Relaxed structures: GaSc3O6

One point defect at a time was put into GaSc3O6: O vacancy; Sc vacancy (site 2 of 2); Sc-on-Ga antisite. The perfect cell has 40 atoms. Its lattice was held, and the atoms relaxed.

GaSc3O6 (R-3), relaxed in r2SCAN:
{"group": "R-3", "cell": {"a": 5.254, "c": 14.598}, "sites": [["Ga", "3a", 0, 0, 0], ["O", "18f", 0.0135, 0.3809, 0.2613], ["Sc", "3b", 0, 0, 0.5], ["Sc", "6c", 0, 0, 0.2974]]}

A neutral O vacancy in GaSc3O6 (R-3), 40-atom cell, relaxed in r2SCAN:
39
Lattice="0 6.0671 4.8661 -5.2542 -3.0335 4.8661 5.2542 -3.0335 4.8661" pbc="T T T"
O -1.047 -1.705 3.771
O 1.955 -0.103 3.811
O -0.874 1.732 3.837
Sc 0.009 -0.061 4.235
Sc -0.027 3.113 5.346
Sc -2.617 -1.506 5.373
Sc 2.638 -1.513 5.364
Ga 2.293 1.484 5.406
O -1.676 -3.235 5.9
O 3.555 -3.247 5.924
O -4.575 -1.456 5.93
O 0.672 -1.422 5.864
O -1.515 0.173 5.872
O 3.668 0.163 5.947
O -1.969 3.095 5.905
O 1.037 4.722 5.93
Sc -2.613 -4.501 7.303
Sc -0.018 -0.095 7.313
Sc -5.206 -0.001 7.306
O -0.806 -1.29 8.638
O 1.648 -0.149 8.629
O -0.647 1.442 8.637
O -1.031 -4.701 8.691
O 1.972 -3.099 8.679
O -3.708 -0.094 8.702
O 4.58 1.466 8.69
O -3.556 3.244 8.687
O 1.695 3.243 8.654
Sc -0.022 -3.008 9.217
Sc -2.613 1.491 9.201
Sc 2.614 1.526 9.202
Ga 0.008 -6.048 9.732
Ga 2.651 -1.513 9.7
Ga 0.001 3.013 9.691
Sc -0.011 -0.037 10.212
O 0.957 -1.734 10.772
O -1.949 0.072 10.804
O 1.023 1.661 10.755
Sc 2.589 1.506 12.151

A neutral O vacancy in GaSc3O6 (R-3), 40-atom cell, relaxed in PBE:
39
Lattice="0 6.1158 4.9217 -5.2965 -3.0579 4.9217 5.2965 -3.0579 4.9217" pbc="T T T"
O -1.057 -1.707 3.81
O 1.944 -0.142 3.833
O -0.855 1.739 3.887
Sc 0.013 -0.071 4.298
Ga -2.619 1.534 4.887
Sc -2.637 -1.517 5.418
Sc 2.656 -1.525 5.401
Sc -0.03 3.158 5.367
Ga 2.306 1.497 5.58
O 0.692 -1.416 5.934
O -1.523 0.161 5.942
O -1.698 -3.251 5.968
O 3.569 -3.265 5.992
O -4.599 -1.459 5.995
O 3.696 0.144 6.023
O -1.97 3.129 5.974
O 1.051 4.748 5.992
Sc -2.64 -4.527 7.385
Sc -0.029 -0.113 7.406
Sc -5.238 -0.006 7.383
O -0.788 -1.313 8.73
O 1.664 -0.134 8.721
O -0.664 1.437 8.737
O -1.042 -4.721 8.787
O 1.982 -3.132 8.775
O -3.756 -0.045 8.777
O 4.593 1.476 8.783
O -3.572 3.269 8.781
O 1.715 3.253 8.75
Sc -0.017 -3.033 9.332
Sc -2.637 1.503 9.315
Sc 2.628 1.538 9.324
Ga 0.006 -6.091 9.836
Ga -0.001 3.03 9.796
Sc -0.011 -0.039 10.317
O 0.95 -1.742 10.89
O -1.949 0.081 10.936
O 1.032 1.658 10.884
Sc 2.613 1.52 12.288

A neutral Sc vacancy (site 2 of 2) in GaSc3O6 (R-3), 40-atom cell, spin-polarized, relaxed in r2SCAN:
{"group": "R3", "cell": {"a": 10.508, "c": 14.598}, "sites": [["Ga", "3a", 0, 0, 0.0026], ["Ga", "9b", 0.0004, 0.5045, 0.0051], ["O", "9b", 0.0087, 0.3169, 0.7381], ["O", "9b", 0.0093, 0.8203, 0.7373], ["O", "9b", 0.021, 0.8442, 0.416], ["O", "9b", 0.0237, 0.1746, 0.9258], ["O", "9b", 0.0266, 0.6755, 0.9293], ["O", "9b", 0.1288, 0.4589, 0.9284], ["O", "9b", 0.1619, 0.0198, 0.5932], ["O", "9b", 0.1732, 0.1497, 0.0706], ["Sc", "3a", 0, 0, 0.4875], ["Sc", "3a", 0, 0, 0.6951], ["Sc", "9b", 0.0023, 0.4993, 0.2941], ["Sc", "9b", 0.0023, 0.5074, 0.497], ["Sc", "9b", 0.1668, 0.83, 0.0373]]}

A neutral Sc vacancy (site 2 of 2) in GaSc3O6 (R-3), 40-atom cell, spin-polarized, relaxed in PBE:
{"group": "R3", "cell": {"a": 10.593, "c": 14.765}, "sites": [["Ga", "3a", 0, 0, 0.0051], ["Ga", "9b", 0.0017, 0.5038, 0.0034], ["O", "9b", 0.0096, 0.8205, 0.7371], ["O", "9b", 0.0112, 0.3188, 0.7386], ["O", "9b", 0.0203, 0.8447, 0.4158], ["O", "9b", 0.0228, 0.1733, 0.9253], ["O", "9b", 0.0254, 0.6755, 0.9289], ["O", "9b", 0.1275, 0.4537, 0.9293], ["O", "9b", 0.1589, 0.0166, 0.593], ["O", "9b", 0.1735, 0.1519, 0.071], ["Sc", "3a", 0, 0, 0.4878], ["Sc", "3a", 0, 0, 0.6958], ["Sc", "9b", 0.0001, 0.5054, 0.4975], ["Sc", "9b", 0.0018, 0.4991, 0.2955], ["Sc", "9b", 0.1683, 0.8297, 0.0358]]}

A neutral Sc-on-Ga antisite in GaSc3O6 (R-3), 40-atom cell, relaxed in r2SCAN:
{"group": "R-3", "cell": {"a": 10.508, "c": 14.598}, "sites": [["Ga", "9e", 0, 0.5, 0], ["O", "18f", 0.0055, 0.8173, 0.7393], ["O", "18f", 0.0072, 0.316, 0.7383], ["O", "18f", 0.019, 0.8587, 0.4057], ["O", "18f", 0.0214, 0.1797, 0.9269], ["Sc", "3a", 0, 0, 0], ["Sc", "3b", 0, 0, 0.5], ["Sc", "6c", 0, 0, 0.2973], ["Sc", "9d", 0, 0.5, 0.5], ["Sc", "18f", 0.0041, 0.5028, 0.2979]]}

A neutral Sc-on-Ga antisite in GaSc3O6 (R-3), 40-atom cell, relaxed in PBE:
{"group": "R-3", "cell": {"a": 10.593, "c": 14.765}, "sites": [["Ga", "9e", 0, 0.5, 0], ["O", "18f", 0.0066, 0.8188, 0.7393], ["O", "18f", 0.0081, 0.3178, 0.7385], ["O", "18f", 0.0172, 0.8578, 0.4058], ["O", "18f", 0.0213, 0.1797, 0.927], ["Sc", "3a", 0, 0, 0], ["Sc", "3b", 0, 0, 0.5], ["Sc", "6c", 0, 0, 0.2982], ["Sc", "9d", 0, 0.5, 0.5], ["Sc", "18f", 0.0035, 0.5022, 0.2987]]}
